Relaxed structures: Si2Ge5C

One point defect at a time was put into Si2Ge5C: C vacancy; Ge vacancy (site 2 of 5); C-on-Si antisite (next to 4 Ge). The perfect cell has 32 atoms. Its lattice was held, and the atoms relaxed.

Si2Ge5C (P3m1), relaxed in PBEsol (GPAW):
{"group": "P3m1", "cell": {"a": 3.782, "c": 12.499}, "sites": [["C", "1b", "1/3", "2/3", 0.6617], ["Ge", "1a", 0, 0, 0.0823], ["Ge", "1a", 0, 0, 0.6162], ["Ge", "1a", 0, 0, 0.8882], ["Ge", "1c", "2/3", "1/3", 0.1585], ["Ge", "1c", "2/3", "1/3", 0.3549], ["Si", "1a", 0, 0, 0.4236], ["Si", "1b", "1/3", "2/3", 0.8147]]}

A neutral C vacancy in Si2Ge5C (P3m1), 32-atom cell, relaxed in PBEsol (GPAW):
{"group": "P3m1", "cell": {"a": 7.564, "c": 12.499}, "sites": [["C", "3d", 0.5077, 0.0153, 0.3325], ["Ge", "1b", "1/3", "2/3", 0.1108], ["Ge", "1b", "1/3", "2/3", 0.3793], ["Ge", "1b", "1/3", "2/3", 0.9141], ["Ge", "1c", "2/3", "1/3", 0.6493], ["Ge", "1c", "2/3", "1/3", 0.8502], ["Ge", "3d", 0.1656, 0.3311, 0.6388], ["Ge", "3d", 0.1665, 0.3329, 0.8364], ["Ge", "3d", 0.3053, 0.1526, 0.1162], ["Ge", "3d", 0.3254, 0.1627, 0.9192], ["Ge", "3d", 0.3622, 0.1811, 0.3762], ["Si", "1a", 0, 0, 0.275], ["Si", "1b", "1/3", "2/3", 0.5729], ["Si", "3d", 0.3384, 0.1692, 0.5705], ["Si", "3d", 0.502, 0.004, 0.1804]]}

A neutral Ge vacancy (site 2 of 5) in Si2Ge5C (P3m1), 32-atom cell, relaxed in PBEsol (GPAW):
{"group": "P3m1", "cell": {"a": 7.564, "c": 12.499}, "sites": [["C", "1c", "2/3", "1/3", 0.338], ["C", "3d", 0.1648, 0.3296, 0.3357], ["Ge", "1a", 0, 0, 0.0816], ["Ge", "1a", 0, 0, 0.3828], ["Ge", "1b", "1/3", "2/3", 0.6487], ["Ge", "1b", "1/3", "2/3", 0.846], ["Ge", "3d", 0.0035, 0.5018, 0.1079], ["Ge", "3d", 0.2612, 0.1306, 0.8507], ["Ge", "3d", 0.3288, 0.1644, 0.6518], ["Ge", "3d", 0.5008, 0.0016, 0.3864], ["Ge", "3d", 0.5077, 0.0154, 0.9124], ["Si", "1a", 0, 0, 0.5737], ["Si", "1c", "2/3", "1/3", 0.1852], ["Si", "3d", 0.1594, 0.3187, 0.1829], ["Si", "3d", 0.5012, 0.0024, 0.581]]}

A neutral C-on-Si antisite (next to 4 Ge) in Si2Ge5C (P3m1), 32-atom cell, relaxed in PBEsol (GPAW):
{"group": "P3m1", "cell": {"a": 7.564, "c": 12.499}, "sites": [["C", "1a", 0, 0, 0.573], ["C", "1c", "2/3", "1/3", 0.339], ["C", "3d", 0.167, 0.3341, 0.3435], ["Ge", "1a", 0, 0, 0.1164], ["Ge", "1a", 0, 0, 0.4019], ["Ge", "1a", 0, 0, 0.9226], ["Ge", "1b", "1/3", "2/3", 0.645], ["Ge", "1b", "1/3", "2/3", 0.8415], ["Ge", "3d", 0.0002, 0.5001, 0.1115], ["Ge", "3d", 0.0024, 0.5012, 0.3861], ["Ge", "3d", 0.2977, 0.1488, 0.6344], ["Ge", "3d", 0.3247, 0.1623, 0.8356], ["Ge", "3d", 0.5017, 0.0035, 0.9137], ["Si", "1c", "2/3", "1/3", 0.1859], ["Si", "3d", 0.1664, 0.3329, 0.1893], ["Si", "3d", 0.5, 0, 0.5774]]}
